CaNi3Sb2 (C2/m)

The starting structure is a calculated one from the Alexandria database (agm003426211).

Method
r2SCAN: meta-GGA DFT (our DFT code), gave the structure
HSE06: hybrid DFT (our DFT code), at the r2SCAN geometry
PBEsol: plane-wave DFT (our DFT code), relaxed for itself
PET-OMat-S: machine-learned potential, relaxed for itself

Computing times, on virtual CPUs of a shared AMD EPYC server
Method | k-points | One run
r2SCAN (our DFT code) | 7×5×7 | 83 s on 2 CPUs
r2SCAN (VASP) | 7×5×7 | not given
PBEsol (our DFT code) | 7×5×7 | 83 s on 1 CPU
TASK (VASP) | 7×5×7 | not given
r2SCAN (our DFT code, second run) | 7×5×7 | 61 s on 2 CPUs
HSE06 (our DFT code) | 7×5×7 | 87 s on 12 CPUs
PET-OMat-S | n/a | under 1 s on 1 CPU
PBEsol+DMFT (w2dynamics) | 8×6×8 | not given
One run is the wall time to compute the 12-atom cell from scratch, at fixed geometry with those k-points, plus any analysis of its bands, orbitals and charges, which differs between methods. DMFT's k-points and times are for primitive cells, which can have fewer atoms, and one run covers its bands and all the iterations of its loop.

The properties listed below are for a state with no moment on Ni. HSE06 tends to make a metal's bands too wide and its moments too large, so a GGA is often nearer to measurement. The density of states is a broadened average over interpolated bands, and can be 20% or more from the value at the Fermi level itself.

Structure
The crystal is monoclinic (C2/m). Its primitive cell in POSCAR format:
CaNi3Sb2
1.0
0 4.2092 0
-3.2754 0 6.6789
7.9606 -2.1046 -0.0119
Ca Ni Sb
2 6 4
Direct
0.1516 0.0871 0.3031
0.8484 0.9129 0.6968
0.0055 0.3497 0.0111
0.9945 0.6503 0.9889
0.3008 0.5335 0.6016
0.6992 0.4665 0.3984
0.4148 0.3807 0.8296
0.5852 0.6193 0.1704
0.1799 0.6655 0.3597
0.8201 0.3345 0.6403
0.4708 0.7809 0.9416
0.5292 0.2191 0.0584

Properties
Property | r2SCAN | HSE06 | PBEsol | PET-OMat-S
Formation energy (eV/atom) | −0.386 | n/a | −0.390 | −0.370
Volume per atom (Å³) | 18.64 | n/a | 18.25 | 18.92
Bulk modulus (GPa) | n/a | n/a | 80 | 74
Density of states within 0.4 eV of E_F (states/eV per atom) | 0.71 | 0.47 | 0.73 | n/a
Shear modulus (GPa) | n/a | n/a | 28 | 24
Debye temperature from elasticity (K) | n/a | n/a | 254 | 238
Highest phonon at Γ (cm⁻¹) | n/a | n/a | 293 | 278

It has no band gap in r2SCAN, and the states at the Fermi level are mainly Ni d. It has none in HSE06 either. Dynamical mean-field theory (PBEsol+DMFT in w2dynamics; U = 8.5 eV and J = 0.93 eV on Ni d; a static U of 2 eV on Sb p) describes the paramagnet at 600 K. Such results depend on U and J, and some true Mott insulators stay metals. The paramagnet is a Fermi liquid. It has a mass enhancement of 1.4 and no large unscreened d moment.

Stability
At 0 K, PBEsol finds no imaginary vibration at the zone centre.